Relaxed structures: ScIn2Ga2N5

In ScIn2Ga2N5, one In atom in 6 (site 2 of 2) was replaced by Al or Si. All runs used one cell of 30 atoms, in which the atoms and the lattice relaxed.

Al substituting for In (site 2 of 2) in ScIn2Ga2N5 (Cm), 1 in 6, relaxed in r2SCAN:
30
Lattice="-5.5103 5.004 0.0021 5.5103 5.004 -0.0021 4.0103 0 -7.1818" pbc="T T T"
N 4.544 5.019 -6.088
N 4.544 8.325 -6.088
N 4.38 1.668 -5.893
Sc 1.053 3.309 -5.73
Sc 6.563 5.031 -5.732
Sc 0.935 6.672 -5.71
N 1.427 4.999 -4.601
N 1.427 8.345 -4.601
N 1.648 1.668 -4.542
Al 3.523 1.668 -4.187
In 3.539 4.964 -4.205
In 3.539 8.38 -4.205
N 4.072 3.176 -3.139
N -1.438 5.164 -3.137
N 4.153 6.672 -3.065
Ga 0.598 1.668 -2.886
Ga 0.517 5.029 -2.88
Ga 0.517 8.315 -2.88
N 1.057 3.349 -1.933
N 6.567 4.991 -1.935
N 1.092 6.672 -1.942
Ga 2.976 3.317 -1.504
Ga -2.535 5.023 -1.502
Ga 2.999 6.672 -1.483
N -2.134 3.354 -0.501
N 3.376 4.986 -0.503
N -2.192 6.672 -0.455
In -0.024 3.316 -0.064
In 5.487 5.024 -0.066
In -0.056 6.672 -0.113

Al substituting for In (site 2 of 2) in ScIn2Ga2N5 (Cm), 1 in 6, relaxed in PBEsol:
30
Lattice="-5.4986 4.9937 0.002 5.4986 4.9937 -0.002 4.0016 0 -7.1704" pbc="T T T"
N 4.541 5.008 -6.078
N 4.541 8.308 -6.078
N 4.379 1.665 -5.886
Sc 1.053 3.303 -5.721
Sc 6.552 5.02 -5.723
Sc 0.937 6.658 -5.704
N 1.421 4.99 -4.6
N 1.421 8.327 -4.6
N 1.637 1.665 -4.543
Al 3.513 1.665 -4.184
In 3.528 4.954 -4.204
In 3.528 8.363 -4.204
N 4.061 3.173 -3.134
N -1.437 5.149 -3.132
N 4.139 6.658 -3.064
Ga 0.593 1.665 -2.883
Ga 0.514 5.017 -2.876
Ga 0.514 8.299 -2.876
N 1.052 3.342 -1.929
N 6.551 4.981 -1.931
N 1.087 6.658 -1.936
Ga 2.97 3.311 -1.499
Ga -2.528 5.012 -1.497
Ga 2.992 6.658 -1.477
N -2.129 3.347 -0.493
N 3.369 4.975 -0.495
N -2.185 6.658 -0.449
In -0.022 3.309 -0.061
In 5.477 5.014 -0.063
In -0.054 6.658 -0.109

Al substituting for In (site 2 of 2) in ScIn2Ga2N5 (Cm), 1 in 6, relaxed in r2SCAN+SOC:
30
Lattice="-5.5097 5.0035 0.0021 5.5097 5.0035 -0.0021 4.0099 0 -7.1812" pbc="T T T"
N 4.543 5.019 -6.088
N 4.543 8.324 -6.088
N 4.379 1.668 -5.892
Sc 1.053 3.309 -5.73
Sc 6.562 5.03 -5.732
Sc 0.935 6.671 -5.709
N 1.427 4.999 -4.601
N 1.427 8.344 -4.601
N 1.648 1.668 -4.542
Al 3.523 1.668 -4.187
In 3.538 4.964 -4.205
In 3.538 8.379 -4.205
N 4.071 3.176 -3.139
N -1.438 5.163 -3.137
N 4.153 6.671 -3.065
Ga 0.598 1.668 -2.886
Ga 0.517 5.028 -2.88
Ga 0.517 8.315 -2.88
N 1.056 3.349 -1.933
N 6.566 4.991 -1.935
N 1.091 6.671 -1.941
Ga 2.975 3.317 -1.504
Ga -2.534 5.023 -1.502
Ga 2.998 6.671 -1.483
N -2.133 3.354 -0.501
N 3.376 4.985 -0.503
N -2.191 6.671 -0.455
In -0.024 3.316 -0.064
In 5.486 5.024 -0.066
In -0.056 6.671 -0.113

Si substituting for In (site 2 of 2) in ScIn2Ga2N5 (Cm), 1 in 6, relaxed in r2SCAN:
30
Lattice="-5.5089 5.0027 0.0076 5.5089 5.0027 -0.0076 4.0164 0 -7.1821" pbc="T T T"
N 4.583 5.022 -6.082
N 4.583 8.319 -6.082
N 4.331 1.668 -5.737
Sc 1.085 3.308 -5.737
Sc 6.593 5.03 -5.745
Sc 0.922 6.67 -5.708
N 1.431 4.998 -4.62
N 1.431 8.343 -4.62
N 1.778 1.668 -4.493
Si 3.518 1.668 -4.169
In 3.545 4.962 -4.221
In 3.545 8.379 -4.221
N 4.03 3.091 -3.197
N -1.479 5.247 -3.19
N 4.166 6.67 -3.081
Ga 0.604 1.668 -2.859
Ga 0.521 5.047 -2.895
Ga 0.521 8.294 -2.895
N 6.544 4.974 -1.954
N 1.094 6.67 -1.953
N 1.035 3.364 -1.946
Ga 2.95 3.309 -1.504
Ga -2.559 5.029 -1.496
Ga 3.007 6.67 -1.493
N -2.128 3.366 -0.51
N 3.381 4.972 -0.517
N -2.218 6.67 -0.453
In 5.49 5.024 -0.053
In -0.059 6.67 -0.113
In -0.019 3.314 -0.045

Si substituting for In (site 2 of 2) in ScIn2Ga2N5 (Cm), 1 in 6, relaxed in PBEsol:
30
Lattice="-5.4982 4.9924 0.007 5.4982 4.9924 -0.007 4.0079 0 -7.1664" pbc="T T T"
N 4.581 5.012 -6.067
N 4.581 8.301 -6.067
N 4.331 1.664 -5.732
Sc 1.085 3.301 -5.724
Sc 6.583 5.02 -5.732
Sc 0.923 6.656 -5.701
N 1.425 4.988 -4.616
N 1.425 8.324 -4.616
N 1.767 1.664 -4.491
Si 3.509 1.664 -4.164
In 3.534 4.952 -4.216
In 3.534 8.361 -4.216
N 4.021 3.089 -3.191
N -1.477 5.231 -3.184
N 4.152 6.656 -3.076
Ga 0.599 1.664 -2.855
Ga 0.517 5.035 -2.889
Ga 0.517 8.278 -2.889
N 1.03 3.356 -1.939
N 6.528 4.965 -1.946
N 1.089 6.656 -1.945
Ga 2.946 3.303 -1.498
Ga -2.552 5.018 -1.491
Ga 3 6.656 -1.485
N -2.124 3.359 -0.502
N 3.374 4.962 -0.509
N -2.21 6.656 -0.448
In -0.056 6.656 -0.109
In -0.018 3.308 -0.041
In 5.48 5.012 -0.048

Si substituting for In (site 2 of 2) in ScIn2Ga2N5 (Cm), 1 in 6, relaxed in r2SCAN+SOC:
30
Lattice="-5.5082 5.0022 0.0077 5.5082 5.0022 -0.0077 4.0161 0 -7.1817" pbc="T T T"
N 4.582 5.021 -6.082
N 4.582 8.318 -6.082
N 4.33 1.667 -5.737
Sc 1.085 3.308 -5.737
Sc 6.593 5.029 -5.745
Sc 0.922 6.67 -5.708
N 1.431 4.998 -4.619
N 1.431 8.342 -4.619
N 1.778 1.667 -4.492
Si 3.518 1.667 -4.169
In 3.545 4.961 -4.221
In 3.545 8.378 -4.221
N 4.029 3.091 -3.197
N -1.479 5.246 -3.19
N 4.165 6.67 -3.081
Ga 0.604 1.667 -2.858
Ga 0.521 5.046 -2.895
Ga 0.521 8.293 -2.895
N 6.543 4.974 -1.954
N 1.093 6.67 -1.952
N 1.035 3.363 -1.946
Ga 2.95 3.308 -1.504
Ga -2.558 5.029 -1.496
Ga 3.007 6.67 -1.493
N -2.127 3.365 -0.509
N 3.381 4.972 -0.517
N -2.217 6.67 -0.453
In 5.489 5.023 -0.053
In -0.058 6.67 -0.113
In -0.019 3.313 -0.045
